Relaxed structures: HfTiO4

Hydrostatic pressure was applied to HfTiO4. The atoms and the lattice relaxed at each pressure.

HfTiO4 (P-4m2), unstable to distortion according to a learned potential, relaxed in LDA (VASP):
{"group": "P-4m2", "cell": {"a": 3.443, "c": 5.042}, "sites": [["Hf", "1a", 0, 0, 0], ["O", "2g", 0, 0.5, 0.1998], ["O", "2g", 0, 0.5, 0.6802], ["Ti", "1c", 0.5, 0.5, 0.5]]}

HfTiO4 (P-4m2), at 3 GPa, relaxed in PBEsol (Quantum ESPRESSO):
{"group": "P-4m2", "cell": {"a": 3.459, "c": 5.081}, "sites": [["Hf", "1a", 0, 0, 0], ["O", "2g", 0, 0.5, 0.1993], ["O", "2g", 0, 0.5, 0.678], ["Ti", "1c", 0.5, 0.5, 0.5]]}

HfTiO4 (P-4m2), at 3 GPa, relaxed in LDA (VASP):
{"group": "P-4m2", "cell": {"a": 3.431, "c": 5.007}, "sites": [["Hf", "1a", 0, 0, 0], ["O", "2g", 0, 0.5, 0.2025], ["O", "2g", 0, 0.5, 0.6828], ["Ti", "1c", 0.5, 0.5, 0.5]]}

HfTiO4 (P-4m2), at 6 GPa, relaxed in PBEsol (Quantum ESPRESSO):
{"group": "P-4m2", "cell": {"a": 3.447, "c": 5.044}, "sites": [["Hf", "1a", 0, 0, 0], ["O", "2g", 0, 0.5, 0.2021], ["O", "2g", 0, 0.5, 0.6807], ["Ti", "1c", 0.5, 0.5, 0.5]]}

HfTiO4 (P-4m2), at 6 GPa, relaxed in LDA (VASP):
{"group": "P-4m2", "cell": {"a": 3.42, "c": 4.976}, "sites": [["Hf", "1a", 0, 0, 0], ["O", "2g", 0, 0.5, 0.2049], ["O", "2g", 0, 0.5, 0.6851], ["Ti", "1c", 0.5, 0.5, 0.5]]}

HfTiO4 (P-4m2), at 9 GPa, relaxed in r2SCAN (VASP):
{"group": "P-4m2", "cell": {"a": 3.441, "c": 5.044}, "sites": [["Hf", "1a", 0, 0, 0], ["O", "2g", 0, 0.5, 0.1993], ["O", "2g", 0, 0.5, 0.6806], ["Ti", "1c", 0.5, 0.5, 0.5]]}

HfTiO4 (P-4m2), at 9 GPa, relaxed in PBEsol (Quantum ESPRESSO):
{"group": "P-4m2", "cell": {"a": 3.435, "c": 5.012}, "sites": [["Hf", "1a", 0, 0, 0], ["O", "2g", 0, 0.5, 0.2045], ["O", "2g", 0, 0.5, 0.6831], ["Ti", "1c", 0.5, 0.5, 0.5]]}

HfTiO4 (P-4m2), at 9 GPa, relaxed in LDA (VASP):
{"group": "P-4m2", "cell": {"a": 3.409, "c": 4.948}, "sites": [["Hf", "1a", 0, 0, 0], ["O", "2g", 0, 0.5, 0.2071], ["O", "2g", 0, 0.5, 0.6871], ["Ti", "1c", 0.5, 0.5, 0.5]]}

HfTiO4 (P-4m2), at 12 GPa, relaxed in LDA (VASP):
{"group": "P-4m2", "cell": {"a": 3.399, "c": 4.923}, "sites": [["Hf", "1a", 0, 0, 0], ["O", "2g", 0, 0.5, 0.209], ["O", "2g", 0, 0.5, 0.689], ["Ti", "1c", 0.5, 0.5, 0.5]]}
